Cubic ReMn2Si from first principles

This crystal was built from VMn2Si (Fm-3m) by replacing V by Re.

Method
The geometry is from PBEsol (VASP, 500 eV cutoff) under symmetry constraints. Single-point runs followed with r2SCAN (GPAW). Values from the machine-learned potential PET-OMat-S follow a separate relaxation.

Computing times, on virtual CPUs of a shared server
Method | k-points | One run
PBEsol (VASP) | 11×11×11 | not given
r2SCAN (GPAW) | 11×11×11 | 3.4 min on 2 CPUs
PET-OMat-S | n/a | under 1 s on 1 CPU
One run is the wall time to compute the 4-atom cell from scratch, at fixed geometry with those k-points, plus any analysis of its bands, orbitals and charges, which differs between methods.

The density of states is a broadened average over interpolated bands, and can be 20% or more from the value at the Fermi level itself. The orbitals' densities at the program's own Fermi level add up to more than the PBEsol density of states. Two such values in three are over 10% too low, and some by half. The properties listed below are for a state with no moment on Mn. The formation energy's elemental references include antiferromagnetic fcc Mn. The Fermi velocity is from interpolated bands, which at times puts it 10 to 20% too low.

Structure
The crystal is cubic (Fm-3m). Its primitive cell in JSON:
{"lattice_angstrom": [[0.0, 2.8518, 2.8518], [2.8518, 0.0, 2.8518], [2.8518, 2.8518, 0.0]], "species": ["Si", "Re", "Mn", "Mn"], "fractional": [[0.5, 0.5, 0.5], [0.0, 0.0, 0.0], [0.25, 0.25, 0.25], [0.75, 0.75, 0.75]]}

Properties
Formation energy (eV/atom): PBEsol gives −0.228, PET-OMat-S gives −0.170
Volume per atom (Å³): PBEsol gives 11.60, PET-OMat-S gives 11.92
Bulk modulus (GPa): PBEsol gives 310, PET-OMat-S gives 272
Density of states at E_F (states/eV per atom): PBEsol gives 0.65, r2SCAN gives 0.50
Shear modulus (GPa): PBEsol gives 116, PET-OMat-S gives 86
Debye temperature from elasticity (K): PBEsol gives 466, PET-OMat-S gives 404
Highest phonon at Γ (cm⁻¹): PBEsol gives 325, PET-OMat-S gives 305
Mean Fermi velocity (10⁵ m/s): PBEsol gives 2.8, r2SCAN gives 3.4

It has no band gap in PBEsol, and the states at the Fermi level are mainly Mn d and Re d.

Stability
At 0 K, PBEsol finds no imaginary vibration at the zone centre.